Relaxed structures: Ga4CO4

A uniaxial stress strained Ga4CO4 along [110]. Positive strain is tensile. Indices refer to the conventional cell of the ordered crystal (I-4). The atoms and the rest of the lattice relaxed, so that the only stress is the imposed one.

Ga4CO4 (I-4), relaxed in r2SCAN:
{"group": "I-4", "cell": {"a": 7.071, "c": 4.647}, "sites": [["C", "2a", 0, 0, 0], ["Ga", "8g", 0.1072, 0.1903, 0.7518], ["O", "8g", 0.1115, 0.7232, 0.5452]]}

Ga4CO4 (I-4), +0.5% uniaxial strain along [110], relaxed in r2SCAN:
{"group": "C2", "cell": {"a": 9.998, "b": 4.634, "c": 7.075, "beta": 134.75}, "sites": [["C", "2a", 0, 0.0003, 0], ["Ga", "4c", 0.1067, 0.248, 0.2973], ["Ga", "4c", 0.1904, 0.7516, 0.0836], ["O", "4c", 0.1118, 0.4549, 0.835], ["O", "4c", 0.2235, 0.0455, 0.6116]]}

Ga4CO4 (I-4), +0.5% uniaxial strain along [110], relaxed in PBEsol:
{"group": "C2", "cell": {"a": 10.012, "b": 4.637, "c": 7.085, "beta": 134.75}, "sites": [["C", "2a", 0, 0.0003, 0], ["Ga", "4c", 0.1069, 0.2481, 0.2972], ["Ga", "4c", 0.1901, 0.7514, 0.0832], ["O", "4c", 0.1115, 0.4554, 0.8339], ["O", "4c", 0.2227, 0.0449, 0.6112]]}

Ga4CO4 (I-4), +1% uniaxial strain along [110], relaxed in r2SCAN:
{"group": "C2", "cell": {"a": 9.997, "b": 4.621, "c": 7.081, "beta": 134.51}, "sites": [["C", "2a", 0, 0.0005, 0], ["Ga", "4c", 0.1062, 0.2477, 0.2972], ["Ga", "4c", 0.1905, 0.7513, 0.0842], ["O", "4c", 0.1122, 0.455, 0.8352], ["O", "4c", 0.2237, 0.0457, 0.6114]]}

Ga4CO4 (I-4), +1% uniaxial strain along [110], relaxed in PBEsol:
{"group": "C2", "cell": {"a": 10.011, "b": 4.624, "c": 7.091, "beta": 134.51}, "sites": [["C", "2a", 0, 0.0006, 0], ["Ga", "4c", 0.1064, 0.2479, 0.2971], ["Ga", "4c", 0.1902, 0.7511, 0.0837], ["O", "4c", 0.1118, 0.4555, 0.8342], ["O", "4c", 0.2229, 0.0452, 0.611]]}

Ga4CO4 (I-4), +1.5% uniaxial strain along [110], relaxed in r2SCAN:
{"group": "C2", "cell": {"a": 9.996, "b": 4.607, "c": 7.088, "beta": 134.28}, "sites": [["C", "2a", 0, 0.0008, 0], ["Ga", "4c", 0.1058, 0.2475, 0.2971], ["Ga", "4c", 0.1906, 0.751, 0.0847], ["O", "4c", 0.1125, 0.4551, 0.8354], ["O", "4c", 0.2238, 0.046, 0.6112]]}

Ga4CO4 (I-4), +1.5% uniaxial strain along [110], relaxed in PBEsol:
{"group": "C2", "cell": {"a": 10.01, "b": 4.61, "c": 7.097, "beta": 134.28}, "sites": [["C", "2a", 0, 0.0008, 0], ["Ga", "4c", 0.106, 0.2477, 0.297], ["Ga", "4c", 0.1903, 0.7509, 0.0843], ["O", "4c", 0.1122, 0.4556, 0.8344], ["O", "4c", 0.2231, 0.0455, 0.6108]]}

Ga4CO4 (I-4), +1.5% uniaxial strain along [110], other dimensions held, relaxed in r2SCAN:
{"group": "C2", "cell": {"a": 10.0, "b": 4.647, "c": 7.124, "beta": 134.57}, "sites": [["C", "2a", 0, 0.0007, 0], ["Ga", "4c", 0.1068, 0.2473, 0.2968], ["Ga", "4c", 0.1906, 0.7508, 0.0847], ["O", "4c", 0.1129, 0.4536, 0.8382], ["O", "4c", 0.2242, 0.0479, 0.6111]]}

Ga4CO4 (I-4), +1.5% uniaxial strain along [110], other dimensions held, relaxed in PBEsol:
{"group": "C2", "cell": {"a": 10.012, "b": 4.652, "c": 7.133, "beta": 134.57}, "sites": [["C", "2a", 0, 0.0008, 0], ["Ga", "4c", 0.107, 0.2474, 0.2967], ["Ga", "4c", 0.1903, 0.7506, 0.0842], ["O", "4c", 0.1126, 0.454, 0.8373], ["O", "4c", 0.2237, 0.0476, 0.6108]]}
